Crystal record: Cs2SnBrClI4 (I4mm)

Cs2SnBrClI4 was built from Cs2SnBr2I4 (I4/mmm; itself made from Cs2SnI6 by substitution) by replacing 50% of the Br by Cl in an ordered pattern.

Structure relaxed by PBEsol in the program VASP. Also run on that structure: the hybrid HSE06@PBE (GPAW). Relaxed separately: the machine-learned potential SevenNet-l3i5+D3(BJ) and r2SCAN (VASP).

Computing times, on virtual CPUs of a shared server
Method | k-points | One run
PBEsol (VASP) | 4×4×4 | not given
r2SCAN (VASP) | 4×4×4 | not given
HSE06@PBE (GPAW) | 2×2×2 | 72 s on 2 CPUs
SevenNet-l3i5+D3(BJ) | n/a | under 1 s on 1 CPU
One run is the wall time to compute the 9-atom cell from scratch, at fixed geometry with those k-points, plus any analysis of its bands, orbitals and charges, which differs between methods.

Spin-orbit coupling is left out of the properties listed below, though the crystal holds I. The formation energy's elemental references include the Br2 molecule and the I2 molecule.

Band gap (eV): PBEsol gives 0.23, HSE06@PBE gives 1.02, r2SCAN gives 0.76
Formation energy (eV/atom): PBEsol gives −1.240, SevenNet-l3i5+D3(BJ) gives −1.345
Volume per atom (Å³): PBEsol gives 40.24, SevenNet-l3i5+D3(BJ) gives 40.42, r2SCAN gives 42.73

The PBEsol gap is so narrow that the bands may be crossed or inverted.

At 0 K, PBEsol finds a vibration that is very soft or unstable.

The crystal is tetragonal (I4mm). Its primitive cell in extended XYZ format, in Å:
9
Lattice="-4.026 4.026 5.5857 4.026 -4.026 5.5857 4.026 4.026 -5.5857" pbc="T T T"
Cl 0 0 8.672
Br 0 0 2.631
Sn 0 0 11.15
I -2.008 2.008 5.565
I 2.008 -2.008 5.565
I 2.018 2.018 -0.021
I 2.008 2.008 5.565
Cs 4.026 0 2.78
Cs 0 4.026 2.78

Sn has 1 Br at 2.65, 1 Cl at 2.48 and 4 I at 2.85 Å.